Relaxed structures: TiAu2

In TiAu2, one Au atom in 18 was replaced by Er or Lu. All runs used one cell of 27 atoms, in which the atoms and the lattice relaxed.

Lu substituting for Au in TiAu2 (I4/mmm), 1 in 18, spin-polarized, relaxed in r2SCAN:
{"group": "I4mm", "cell": {"a": 10.329, "c": 8.745}, "sites": [["Au", "2a", 0, 0, 0.9871], ["Au", "8c", 0.1668, 0.1668, 0.4925], ["Au", "8c", 0.1672, 0.1672, 0.1674], ["Au", "8d", 0, 0.3251, 0.6731], ["Au", "8d", 0, 0.3377, 0.0016], ["Lu", "2a", 0, 0, 0.6586], ["Ti", "2a", 0, 0, 0.3161], ["Ti", "8c", 0.1705, 0.1705, 0.8414], ["Ti", "8d", 0, 0.3328, 0.3335]]}

Lu substituting for Au in TiAu2 (I4/mmm), 1 in 18, spin-polarized, relaxed in PBEsol:
{"group": "I4mm", "cell": {"a": 10.279, "c": 8.574}, "sites": [["Au", "2a", 0, 0, 0.9903], ["Au", "8c", 0.1667, 0.1667, 0.1672], ["Au", "8c", 0.1694, 0.1694, 0.4947], ["Au", "8d", 0, 0.3269, 0.6726], ["Au", "8d", 0, 0.3378, 0.0016], ["Lu", "2a", 0, 0, 0.6545], ["Ti", "2a", 0, 0, 0.3185], ["Ti", "8c", 0.1683, 0.1683, 0.8381], ["Ti", "8d", 0, 0.3315, 0.3349]]}
